Relaxed structures: ZnTiF6

One point defect at a time was put into ZnTiF6: Ti vacancy; Zn vacancy. The perfect cell has 48 atoms. Its lattice was held, and the atoms relaxed.

A neutral Ti vacancy in ZnTiF6 (P-31c), 48-atom cell, spin-polarized, relaxed in PBEsol:
47
Lattice="-7.5338 4.3496 0 -7.5338 -4.3496 0 5.0225 0 9.2197" pbc="T T T"
F -5.966 -1.208 1.041
F -8.524 -0.434 1.045
F -11.016 -1.189 1.051
F -3.544 -0.142 1.105
F -10.48 1.418 1.071
F -5.653 1.464 1.058
F -7.676 -3.555 1.256
F -13.353 0.144 1.3
F -8.408 3.291 1.275
Zn -7.483 -1.638 2.262
Zn -2.469 -1.403 2.329
Zn -5.111 2.947 2.288
F -9.113 -1.307 3.46
F -4.116 -1.246 3.46
F -11.533 -0.262 3.529
F -6.574 -0.249 3.475
F -9.411 1.357 3.492
F -4.508 1.384 3.497
F -6.688 3.105 3.542
F -6.888 -2.937 3.625
F -1.566 -0.105 3.631
Ti -9.987 -0.06 4.566
Ti -5.079 -0.049 4.554
Ti -0.007 -0.017 4.655
F -3.375 -3.183 5.621
F -8.465 0.097 5.625
F -3.538 0.088 5.628
F -5.614 -1.472 5.651
F -0.639 -1.415 5.708
F 1.519 0.111 5.714
F -5.962 1.158 5.682
F -3.049 2.873 5.686
F -0.874 1.233 5.767
Zn -2.574 1.335 6.807
Zn -4.952 -2.954 6.88
Zn -7.564 1.422 6.911
F -1.676 -2.908 7.938
F -9.879 -0.343 8.017
F 3.307 -0.001 8.01
F -4.431 -1.407 8.077
F 0.566 -1.361 8.123
F -6.511 0.21 8.135
F -1.53 0.312 8.142
F -4.028 1.208 8.144
F 0.925 1.245 8.13
Ti -5.001 -0.029 9.198
Ti 0.007 0.04 9.213

A neutral Zn vacancy in ZnTiF6 (P-31c), 48-atom cell, spin-polarized, relaxed in PBEsol:
{"group": "R32", "cell": {"a": 8.699, "c": 27.659}, "sites": [["F", "18f", 0.0716, 0.8656, 0.7111], ["F", "18f", 0.075, 0.5431, 0.5436], ["F", "18f", 0.0809, 0.5376, 0.8754], ["F", "18f", 0.0874, 0.8752, 0.3787], ["F", "18f", 0.0901, 0.5556, 0.2084], ["F", "18f", 0.0908, 0.8642, 0.0467], ["Ti", "18f", 0.0031, 0.6633, 0.7488], ["Zn", "6c", 0, 0, 0.3349], ["Zn", "9e", 0, 0.3249, 0.5]]}
